Relaxed structures: YInGeMoS8

In YInGeMoS8, every Ge atom was replaced by Si or Sn. Each began in the structure of YInGeMoS8, and the atoms and the lattice relaxed within its symmetry.

YInSnMoS8 (I-4m2), held on the lattice of YInGeMoS8, relaxed in PBEsol (Quantum ESPRESSO):
{"group": "I-4m2", "cell": {"a": 8.651, "c": 7.644}, "sites": [["In", "2a", 0, 0, 0], ["Mo", "2b", 0, 0, 0.5], ["S", "8i", 0, 0.1969, 0.327], ["S", "8i", 0, 0.3005, 0.9678], ["Sn", "2d", 0, 0.5, 0.75], ["Y", "2c", 0, 0.5, 0.25]]}
